Tetragonal In5GaBi6 from first principles

The starting structure is that of InBi (P4/nmm), with 1/6 of the In replaced by Ga in one ordered arrangement.

GPAW relaxed the cell in PBEsol, with GPAW's PBE PAW data sets, plane waves to 550 eV, Gaussian smearing of 0.1 eV. A copy was also relaxed with the machine-learned potential PET-OMAD-S.

Computing times, on virtual CPUs of a shared server
Method | k-points | One run
PBEsol (GPAW) | 6×6×2 | 1.8 min on 6 CPUs
PET-OMAD-S | n/a | under 1 s on 1 CPU
One run is the wall time to compute the 12-atom cell from scratch, at fixed geometry with those k-points, plus any analysis of its bands, orbitals and charges, which differs between methods.

The density of states is a broadened average over interpolated bands, and can be 20% or more from the value at the Fermi level itself. The k-mesh alone can make changes of about 3% in the density of states, so its trend here is hardly resolved.

The crystal is tetragonal (P-4m2). Its primitive cell in extended XYZ format, in Å:
12
Lattice="0 0 4.8611 -4.8611 0 0 0 -14.467 0" pbc="T T T"
Ga 0 0 0
In -2.431 -9.686 2.431
In 0 -9.684 0
In -2.431 0 2.431
In -2.431 -4.781 2.431
In 0 -4.783 0
Bi 0 -11.615 2.431
Bi -2.431 -12.649 0
Bi 0 -1.818 2.431
Bi -2.431 -2.852 0
Bi 0 -6.707 2.431
Bi -2.431 -7.76 0

At 0 K, PBEsol finds no imaginary vibration at the zone centre.

Formation energy (eV/atom): PBEsol gives −0.009, PET-OMAD-S gives −0.001
Volume per atom (Å³): PBEsol gives 28.49, PET-OMAD-S gives 28.43
Bulk modulus (GPa): PET-OMAD-S gives 41
Density of states within 0.4 eV of E_F (states/eV per atom): PBEsol gives 0.27
Highest phonon at Γ (cm⁻¹): PBEsol gives 127, PET-OMAD-S gives 118

It has no band gap in PBEsol. With 8×8×3 k-points in place of 6×6×2, PBEsol gives a density of states within 0.4 eV of E_F of 0.35 states/eV per atom.